Computed properties of PbSnSe3 (Amm2)

This crystal was built from BaHfSe3 (Amm2) by replacing Ba by Pb, then replacing Hf by Sn.

Method
VASP relaxed the cell in r2SCAN, with PBE PAW potentials (Se, Sn_d, Pb_d), a 450 eV cutoff, Gaussian smearing of 0.1 eV. That geometry also served for RPA@r2SCAN (VASP). A copy was also relaxed with PBEsol (VASP) and the machine-learned potential MACE-MPA-0.

Computing times, on virtual CPUs of a shared Intel Xeon server
Method | k-points | One run
r2SCAN (VASP) | 8×8×8 | not given
r2SCAN (GPAW) | 8×8×8 | 3.2 min on 8 CPUs
PBEsol (VASP) | 8×8×8 | not given
SCAN (VASP) | 8×8×8 | not given
TASK (VASP) | 8×8×8 | not given
HSE06 (VASP) | 4×4×4 | not given
RPA@r2SCAN (VASP) | n/a | not given
MACE-MPA-0 | n/a | under 1 s on 1 CPU
One run is the wall time to compute the 5-atom cell from scratch, at fixed geometry with those k-points, plus any analysis of its bands, orbitals and charges, which differs between methods. The RPA's time for a cell covers about twenty starts of its program, on the primitive cell and several k-meshes, which count as one run.

The cell's proportions changed by 75% as it relaxed. The RPA's numerical error is about 5 meV per atom in a crystal with a clear gap and 15 in one without, or at times three times that, so it doesn't resolve smaller differences. The density of states is a broadened average over interpolated bands, and can be 20% or more from the value at the Fermi level itself.

Structure
The crystal is orthorhombic, Amm2 (No. 38), with a = 5.396 Å, b = 5.801 Å, c = 10.593 Å. Its sites are Se 2a (0, 0, 0.4335), 4e (1/2, 1/4, 0.1944); Pb 2a (0, 0, 0.1606); Sn 2b (1/2, 0, 0.4833).

Properties
Property | r2SCAN | PBEsol | RPA@r2SCAN | MACE-MPA-0
Formation energy (eV/atom) | −0.298 | −0.252 | −0.227 | −0.280
Volume per atom (Å³) | 33.16 | 30.51 | n/a | 32.17
Density of states at E_F (states/eV per atom) | 0.18 | 0.27 | n/a | n/a

It has no band gap in r2SCAN.

Stability
At 0 K, MACE-MPA-0 finds a vibration that is very soft or unstable.